Relaxed structures: KNaH2Te2

A uniaxial stress strained KNaH2Te2 along [010]. Positive strain is tensile. Indices refer to the conventional cell of the ordered crystal (Pm). The atoms and the rest of the lattice relaxed, so that the only stress is the imposed one.

KNaH2Te2 (Pm), +1.2% uniaxial strain along [010], relaxed in PBE (VASP):
{"group": "Pm", "cell": {"a": 4.647, "b": 5.485, "c": 7.002, "beta": 100.43}, "sites": [["H", "1a", 0.5762, 0, 0.3793], ["H", "1b", 0.4713, 0.5, 0.6199], ["K", "1b", 0.7381, 0.5, 0.254], ["Na", "1a", 0.1778, 0, 0.7336], ["Te", "1a", 0.234, 0, 0.2471], ["Te", "1b", 0.8025, 0.5, 0.7662]]}

KNaH2Te2 (Pm), +2.4% uniaxial strain along [010], relaxed in PBE (VASP):
{"group": "Pm", "cell": {"a": 4.62, "b": 5.55, "c": 6.986, "beta": 99.67}, "sites": [["H", "1a", 0.5844, 0, 0.3718], ["H", "1b", 0.4684, 0.5, 0.6289], ["K", "1b", 0.7397, 0.5, 0.2539], ["Na", "1a", 0.1644, 0, 0.7308], ["Te", "1a", 0.2367, 0, 0.2491], ["Te", "1b", 0.8064, 0.5, 0.7654]]}

KNaH2Te2 (Pm), +3.6% uniaxial strain along [010], relaxed in PBE (VASP):
{"group": "Pm", "cell": {"a": 4.585, "b": 5.615, "c": 6.97, "beta": 98.94}, "sites": [["H", "1a", 0.5925, 0, 0.3634], ["H", "1b", 0.4631, 0.5, 0.6381], ["K", "1b", 0.741, 0.5, 0.2539], ["Na", "1a", 0.1562, 0, 0.7304], ["Te", "1a", 0.2388, 0, 0.2499], ["Te", "1b", 0.8084, 0.5, 0.7643]]}

KNaH2Te2 (Pm), +3.6% uniaxial strain along [010], other dimensions held, relaxed in PBE (VASP):
{"group": "Pm", "cell": {"a": 4.668, "b": 5.615, "c": 7.023, "beta": 101.31}, "sites": [["H", "1a", 0.5823, 0, 0.3836], ["H", "1b", 0.4791, 0.5, 0.6264], ["K", "1b", 0.7383, 0.5, 0.2504], ["Na", "1a", 0.1449, 0, 0.722], ["Te", "1a", 0.2378, 0, 0.2526], ["Te", "1b", 0.8176, 0.5, 0.7651]]}
